Crystal record: Sc2O2Te (I4/mmm)

Sc2O2Te was derived from Bi2O2Se (I4/mmm) by replacing Se by Te, then replacing Bi by Sc.

The geometry is from r2SCAN (VASP, 520 eV cutoff) under symmetry constraints. Values from PBE (VASP) and the machine-learned potential SevenNet-l3i5 follow a separate relaxation.

Computing times, on virtual CPUs of a shared server
Method | k-points | One run
r2SCAN (VASP) | 10×10×10 | not given
r2SCAN (GPAW) | 10×10×10 | 13 min on 8 CPUs
PBE (VASP) | 10×10×10 | not given
LAK (VASP) | 10×10×10 | not given
SevenNet-l3i5 | n/a | under 1 s on 1 CPU
One run is the wall time to compute the 5-atom cell from scratch, at fixed geometry with those k-points, plus any analysis of its bands, orbitals and charges, which differs between methods.

A machine-learned potential finds that this structure, once disturbed, distorts and gains at least 17 meV per atom. Spin-orbit coupling is left out of the properties listed below, though the crystal holds Te. In r2SCAN, the valence edge lies off the points of symmetry and was only roughly located, which at times puts the hole mass 10% or more off.

Band gap (eV): r2SCAN gives 0.37, PBE gives 0.11
Formation energy (eV/atom): r2SCAN gives −3.029, PBE gives −2.738, SevenNet-l3i5 gives −2.739
Volume per atom (Å³): r2SCAN gives 16.32, PBE gives 16.52, SevenNet-l3i5 gives 17.16
Harmonic-mean electron mass (m_e): r2SCAN gives 1.515
Harmonic-mean hole mass (m_e): r2SCAN gives 0.39
Highest TO phonon at Γ (cm⁻¹): PBE gives 538, SevenNet-l3i5 gives 489

In r2SCAN the gap is indirect; the valence edge is mainly Te p and Sc d; the conduction edge is mainly Sc d.

At 0 K, PBE finds no imaginary vibration at the zone centre, though SevenNet-l3i5 finds it unstable, with imaginary vibration at the zone centre (down to 45i cm⁻¹).

data_Sc2O2Te
_symmetry_space_group_name_H-M 'I4/mmm'
_symmetry_Int_Tables_number 139
_cell_length_a 3.72
_cell_length_b 3.72
_cell_length_c 11.793
_cell_angle_alpha 90
_cell_angle_beta 90
_cell_angle_gamma 90
loop_
_atom_site_label
_atom_site_fract_x
_atom_site_fract_y
_atom_site_fract_z
O1 0 0.5 0.25
Te1 0 0 0
Sc1 0 0 0.333